Relaxed structures: Sn3Ge2Si7

One point defect at a time was put into Sn3Ge2Si7: Sn-on-Ge antisite (next to 4 Si); Sn vacancy (site 3 of 3). The perfect cell has 48 atoms. Its lattice was held, and the atoms relaxed.

Sn3Ge2Si7 (P3m1), relaxed in r2SCAN+D3(BJ)-ATM:
{"group": "P3m1", "cell": {"a": 4.064, "c": 19.942}, "sites": [["Ge", "1a", 0, 0, 0.7574], ["Ge", "1b", "1/3", "2/3", 0.4575], ["Si", "1a", 0, 0, 0.1249], ["Si", "1a", 0, 0, 0.2423], ["Si", "1b", "1/3", "2/3", 0.0896], ["Si", "1b", "1/3", "2/3", 0.5776], ["Si", "1c", "2/3", "1/3", 0.42], ["Si", "1c", "2/3", "1/3", 0.7946], ["Si", "1c", "2/3", "1/3", 0.9116], ["Sn", "1a", 0, 0, 0.625], ["Sn", "1b", "1/3", "2/3", 0.9594], ["Sn", "1c", "2/3", "1/3", 0.2901]]}

A neutral Sn-on-Ge antisite (next to 4 Si) in Sn3Ge2Si7 (P3m1), 48-atom cell, relaxed in r2SCAN:
{"group": "P3m1", "cell": {"a": 8.154, "c": 20.003}, "sites": [["Ge", "1b", "1/3", "2/3", 0.2424], ["Ge", "3d", 0.0007, 0.5003, 0.543], ["Ge", "3d", 0.3355, 0.1677, 0.2412], ["Si", "1a", 0, 0, 0.4143], ["Si", "1a", 0, 0, 0.9105], ["Si", "1b", "1/3", "2/3", 0.7608], ["Si", "1b", "1/3", "2/3", 0.877], ["Si", "1c", "2/3", "1/3", 0.087], ["Si", "1c", "2/3", "1/3", 0.2032], ["Si", "1c", "2/3", "1/3", 0.5808], ["Si", "3d", 0.0005, 0.5002, 0.4227], ["Si", "3d", 0.1667, 0.3334, 0.2051], ["Si", "3d", 0.1667, 0.3335, 0.0882], ["Si", "3d", 0.1734, 0.3468, 0.5823], ["Si", "3d", 0.3333, 0.1666, 0.7581], ["Si", "3d", 0.3333, 0.1667, 0.8753], ["Si", "3d", 0.5001, 0.0002, 0.9107], ["Sn", "1a", 0, 0, 0.0406], ["Sn", "1a", 0, 0, 0.542], ["Sn", "1b", "1/3", "2/3", 0.3749], ["Sn", "1c", "2/3", "1/3", 0.7105], ["Sn", "3d", 0.0003, 0.5001, 0.0405], ["Sn", "3d", 0.1681, 0.3361, 0.7116], ["Sn", "3d", 0.3377, 0.1688, 0.3733]]}

A neutral Sn-on-Ge antisite (next to 4 Si) in Sn3Ge2Si7 (P3m1), 48-atom cell, relaxed in PBEsol:
{"group": "P3m1", "cell": {"a": 8.136, "c": 19.938}, "sites": [["Ge", "1b", "1/3", "2/3", 0.242], ["Ge", "3d", 0.0004, 0.5002, 0.5433], ["Ge", "3d", 0.3356, 0.1678, 0.2409], ["Si", "1a", 0, 0, 0.414], ["Si", "1a", 0, 0, 0.9104], ["Si", "1b", "1/3", "2/3", 0.7609], ["Si", "1b", "1/3", "2/3", 0.8774], ["Si", "1c", "2/3", "1/3", 0.0867], ["Si", "1c", "2/3", "1/3", 0.2031], ["Si", "1c", "2/3", "1/3", 0.5809], ["Si", "3d", 0.0005, 0.5003, 0.4228], ["Si", "3d", 0.1666, 0.3333, 0.2052], ["Si", "3d", 0.1667, 0.3334, 0.0881], ["Si", "3d", 0.1734, 0.3468, 0.5824], ["Si", "3d", 0.3333, 0.1666, 0.7583], ["Si", "3d", 0.3333, 0.1667, 0.8757], ["Si", "3d", 0.5001, 0.0003, 0.9105], ["Sn", "1a", 0, 0, 0.0405], ["Sn", "1a", 0, 0, 0.5419], ["Sn", "1b", "1/3", "2/3", 0.3747], ["Sn", "1c", "2/3", "1/3", 0.7107], ["Sn", "3d", 0.0005, 0.5002, 0.0403], ["Sn", "3d", 0.168, 0.336, 0.7117], ["Sn", "3d", 0.3381, 0.169, 0.3731]]}

A neutral Sn vacancy (site 3 of 3) in Sn3Ge2Si7 (P3m1), 48-atom cell, relaxed in r2SCAN:
47
Lattice="8.1543 0 0 -4.0771 7.0618 0 0 0 20.003" pbc="T T T"
Si -0.129 2.429 0.793
Sn 2.118 5.837 0.867
Sn 3.882 2.146 1.053
Sn -1.957 6.176 1.064
Si 6.252 1.211 1.708
Si 0.033 4.576 1.707
Si 4.2 4.641 1.753
Si 2.224 1.059 3.78
Si 6.268 1.132 4.056
Si 0.113 4.593 4.055
Si 4.167 4.652 4.085
Ge 2.152 3.391 4.742
Ge -3.906 7.025 4.747
Ge 0.136 6.98 4.726
Ge -1.944 3.474 4.842
Sn 2.115 3.448 7.446
Sn -3.971 7.035 7.448
Sn 0.073 7.018 7.43
Sn -1.965 3.488 7.495
Si 4.151 2.297 8.44
Si -1.955 5.848 8.44
Si 2.124 5.832 8.375
Si 0.073 2.311 8.451
Ge 2.079 5.861 10.831
Ge 0.046 2.328 10.871
Ge 4.116 2.326 10.865
Ge -1.996 5.865 10.866
Si 2.078 1.154 11.635
Si 6.155 1.155 11.632
Si 0.038 4.686 11.632
Si 4.109 4.689 11.632
Sn 2.049 1.173 14.25
Sn 6.121 1.193 14.269
Sn -0.011 4.699 14.267
Sn 4.06 4.718 14.272
Si 0.009 0.02 15.244
Si 4.082 0 15.224
Si 2.024 3.516 15.244
Si 6.091 3.547 15.278
Si -0.018 0.042 17.614
Si 4.056 0.015 17.59
Si 1.996 3.529 17.614
Si 6.057 3.57 17.672
Si 2.031 5.891 18.273
Si 4.011 2.339 18.369
Si -0.06 2.391 18.41
Si -2.056 5.957 18.375

A neutral Sn vacancy (site 3 of 3) in Sn3Ge2Si7 (P3m1), 48-atom cell, relaxed in PBEsol:
47
Lattice="8.136 0 0 -4.068 7.046 0 0 0 19.9377" pbc="T T T"
Si 0.031 2.331 0.861
Sn 2.099 5.834 0.899
Sn 3.787 2.106 1.088
Sn -1.964 6.24 1.09
Si 6.232 1.247 1.668
Si 0.001 4.549 1.668
Si 4.202 4.621 1.717
Si 2.211 1.068 3.636
Si 6.242 1.135 4.013
Si 0.103 4.594 4.013
Si 4.149 4.649 4.047
Ge 2.137 3.381 4.674
Ge -3.896 7.025 4.676
Ge 0.116 6.978 4.655
Ge -1.947 3.472 4.797
Sn 2.11 3.442 7.379
Sn -1.958 3.478 7.447
Sn -3.961 7.018 7.38
Sn 0.068 7.005 7.36
Si 2.116 5.823 8.343
Si 0.078 2.302 8.421
Si 4.137 2.293 8.41
Si -1.952 5.837 8.41
Ge 0.042 2.324 10.838
Ge 4.103 2.324 10.832
Ge -1.995 5.854 10.832
Ge 2.069 5.852 10.796
Si 2.07 1.154 11.602
Si 6.137 1.156 11.604
Si 0.034 4.677 11.604
Si 4.098 4.68 11.601
Sn 2.048 1.167 14.209
Sn 6.111 1.194 14.236
Sn -0.011 4.681 14.236
Sn 4.064 4.7 14.238
Si 0.013 0.016 15.216
Si 2.028 3.505 15.216
Si 0.007 7.042 15.199
Si 6.084 3.535 15.286
Si -0.014 0.04 17.583
Si 4.051 0.012 17.564
Si 1.994 3.517 17.583
Si 6.055 3.552 17.687
Si 2.03 5.876 18.238
Si 3.998 2.33 18.341
Si -2.051 5.945 18.342
Si -0.035 2.371 18.398

A neutral Sn vacancy (site 3 of 3) in Sn3Ge2Si7 (P3m1), 48-atom cell, relaxed in r2SCAN+D3(BJ)-ATM:
47
Lattice="8.1285 0 0 -4.0642 7.0395 0 0 0 19.9415" pbc="T T T"
Si -0.096 2.403 0.805
Sn 2.105 5.823 0.868
Sn 3.868 2.145 1.046
Sn -1.956 6.15 1.055
Si 6.234 1.213 1.702
Si 0.031 4.556 1.702
Si 4.179 4.629 1.75
Si 2.209 1.062 3.781
Si 6.243 1.131 4.045
Si 0.108 4.582 4.045
Si 4.15 4.639 4.078
Ge 2.14 3.388 4.733
Ge -3.902 7.004 4.737
Ge 0.132 6.96 4.715
Ge -1.941 3.465 4.829
Sn 2.105 3.438 7.423
Sn -3.96 7.014 7.425
Sn 0.07 6.997 7.407
Sn -1.962 3.478 7.472
Si 2.116 5.815 8.349
Si 0.07 2.305 8.425
Si 4.135 2.291 8.414
Si -1.951 5.83 8.415
Ge 0.046 2.32 10.837
Ge 4.102 2.319 10.832
Ge -1.99 5.847 10.832
Ge 2.073 5.842 10.797
Si 2.072 1.15 11.598
Si 6.135 1.151 11.594
Si 0.039 4.671 11.593
Si 4.097 4.674 11.595
Sn 2.043 1.168 14.203
Sn 6.104 1.189 14.22
Sn -0.009 4.683 14.218
Sn 4.049 4.702 14.226
Si 0.01 0.019 15.194
Si 2.02 3.504 15.193
Si 6.076 3.535 15.229
Si 0.007 7.038 15.173
Si 4.048 0.013 17.533
Si -0.016 0.04 17.558
Si 1.992 3.517 17.557
Si 6.044 3.555 17.618
Si 2.027 5.871 18.218
Si 4.001 2.331 18.31
Si -2.048 5.937 18.314
Si -0.053 2.379 18.36
